Crystal record: HfZrCS (P63mc)

The starting structure is a calculated one from the Open Quantum Materials Database.

Structure relaxed by r2SCAN in our DFT code. Relaxed separately: PBEsol (our DFT code) and the machine-learned potential PET-MAD-S 1.6.

Computing times, on virtual CPUs of a shared AMD EPYC server
Method | k-points | One run
r2SCAN (our DFT code) | 13×13×3 | 54 s on 1 CPU
PBEsol (our DFT code) | 13×13×3 | 35 s on 1 CPU
r2SCAN+SOC (our DFT code) | 13×13×3 | 1.8 min on 1 CPU
OFR2 (VASP) | 13×13×3 | not given
HSE06 (our DFT code) | 11×11×3 | 1.7 min on 6 CPUs
PET-MAD-S 1.6 | n/a | under 1 s on 1 CPU
One run is the wall time to compute the 8-atom cell from scratch, at fixed geometry with those k-points, plus any analysis of its bands, orbitals and charges, which differs between methods.

The formation energy's elemental references include diamond-cubic C and the S8 molecule. The resistivity is only the part that phonons cause in a perfect, ordered crystal, by the Boltzmann equation with harmonic phonons and no thermal expansion. In tests, half of 74 compounds measured 1.1 to 2 times r2SCAN's value, or 1.2 to 2.1 times PBEsol's, in part from their defects. A quarter measured more, carbides often several times as much, and a few about a third less than was computed. Spin-orbit coupling is left out, and can matter with Hf: in tests with Ta, W, Re, Ir and Pt, leaving it out put the resistivity 4 to 36% low. The mean over directions is the inverse of the mean conductivity, and is near a polycrystal's value.

Method | Formation energy (eV/atom) | Volume per atom (Å³) | Resistivity from phonons at 300 K (mean over directions), in μΩ cm | Bulk modulus (GPa)
r2SCAN | −1.566 | 15.18 | 15.1 | n/a
PBEsol | −1.478 | 14.75 | 12.5 | 186
PET-MAD-S 1.6 | −1.569 | 15.22 | n/a | 155

It has no band gap in r2SCAN, and the states at the Fermi level are mainly Zr d and Hf d. It has none in HSE06 either.

At 0 K, r2SCAN finds no imaginary vibration in a supercell of 256 atoms.

{"space_group": "P63mc (No. 186)", "abc_angstrom": [3.402, 3.402, 12.119], "angles": [90, 90, 120], "sites": [["C", "2a", 0, 0, 0.4037], ["S", "2b", 0.6667, 0.3333, 0.1474], ["Zr", "2b", 0.3333, 0.6667, 0.2997], ["Hf", "2b", 0.6667, 0.3333, 0.4997]]}